Relaxed structures: LaPt4Zn

In LaPt4Zn, every Pt atom was replaced by Pd or Au. Each began in the structure of LaPt4Zn, and the atoms and the lattice relaxed within its symmetry.

LaPt4Zn (F-43m), relaxed in N12 (VASP):
{"group": "F-43m", "cell": {"a": 7.573}, "sites": [["La", "4a", 0, 0, 0], ["Pt", "16e", 0.1242, 0.1242, 0.6242], ["Zn", "4c", 0.25, 0.25, 0.25]]}

LaPt4Zn (F-43m), relaxed in r2SCAN+D3(BJ) (our DFT code):
{"group": "F-43m", "cell": {"a": 7.577}, "sites": [["La", "4a", 0, 0, 0], ["Pt", "16e", 0.1241, 0.1241, 0.6241], ["Zn", "4c", 0.25, 0.25, 0.25]]}

LaPt4Zn (F-43m), relaxed in optB88-vdW (CP2K):
{"group": "F-43m", "cell": {"a": 7.693}, "sites": [["La", "4a", 0, 0, 0], ["Pt", "16e", 0.1241, 0.1241, 0.6241], ["Zn", "4c", 0.25, 0.25, 0.25]]}

LaPd4Zn (F-43m), relaxed in N12 (VASP):
{"group": "F-43m", "cell": {"a": 7.551}, "sites": [["La", "4a", 0, 0, 0], ["Pd", "16e", 0.1242, 0.1242, 0.6242], ["Zn", "4c", 0.25, 0.25, 0.25]]}

LaPd4Zn (F-43m), relaxed in r2SCAN+D3(BJ) (our DFT code):
{"group": "F-43m", "cell": {"a": 7.535}, "sites": [["La", "4a", 0, 0, 0], ["Pd", "16e", 0.1241, 0.1241, 0.6241], ["Zn", "4c", 0.25, 0.25, 0.25]]}

LaPd4Zn (F-43m), relaxed in optB88-vdW (CP2K):
{"group": "F-43m", "cell": {"a": 7.663}, "sites": [["La", "4a", 0, 0, 0], ["Pd", "16e", 0.1242, 0.1242, 0.6242], ["Zn", "4c", 0.25, 0.25, 0.25]]}

LaAu4Zn (F-43m), unstable to distortion according to a learned potential, relaxed in PBEsol (our DFT code):
{"group": "F-43m", "cell": {"a": 7.812}, "sites": [["Au", "16e", 0.1243, 0.1243, 0.6243], ["La", "4a", 0, 0, 0], ["Zn", "4c", 0.25, 0.25, 0.25]]}

LaAu4Zn (F-43m), unstable to distortion according to a learned potential, relaxed in N12 (VASP):
{"group": "F-43m", "cell": {"a": 7.866}, "sites": [["Au", "16e", 0.1242, 0.1242, 0.6242], ["La", "4a", 0, 0, 0], ["Zn", "4c", 0.25, 0.25, 0.25]]}

LaAu4Zn (F-43m), unstable to distortion according to a learned potential, relaxed in r2SCAN+D3(BJ) (our DFT code):
{"group": "F-43m", "cell": {"a": 7.848}, "sites": [["Au", "16e", 0.1242, 0.1242, 0.6242], ["La", "4a", 0, 0, 0], ["Zn", "4c", 0.25, 0.25, 0.25]]}

LaAu4Zn (F-43m), held on the lattice of LaPt4Zn, relaxed in r2SCAN (our DFT code):
{"group": "F-43m", "cell": {"a": 7.614}, "sites": [["Au", "16e", 0.1243, 0.1243, 0.6243], ["La", "4a", 0, 0, 0], ["Zn", "4c", 0.25, 0.25, 0.25]]}

LaAu4Zn (F-43m), held on the lattice of LaPt4Zn, relaxed in PBEsol (our DFT code):
{"group": "F-43m", "cell": {"a": 7.555}, "sites": [["Au", "16e", 0.1244, 0.1244, 0.6244], ["La", "4a", 0, 0, 0], ["Zn", "4c", 0.25, 0.25, 0.25]]}

LaAu4Zn (F-43m), held on the lattice of LaPt4Zn, relaxed in N12 (VASP):
{"group": "F-43m", "cell": {"a": 7.573}, "sites": [["Au", "16e", 0.1243, 0.1243, 0.6243], ["La", "4a", 0, 0, 0], ["Zn", "4c", 0.25, 0.25, 0.25]]}

LaAu4Zn (F-43m), held on the lattice of LaPt4Zn, relaxed in r2SCAN+D3(BJ) (our DFT code):
{"group": "F-43m", "cell": {"a": 7.577}, "sites": [["Au", "16e", 0.1243, 0.1243, 0.6243], ["La", "4a", 0, 0, 0], ["Zn", "4c", 0.25, 0.25, 0.25]]}
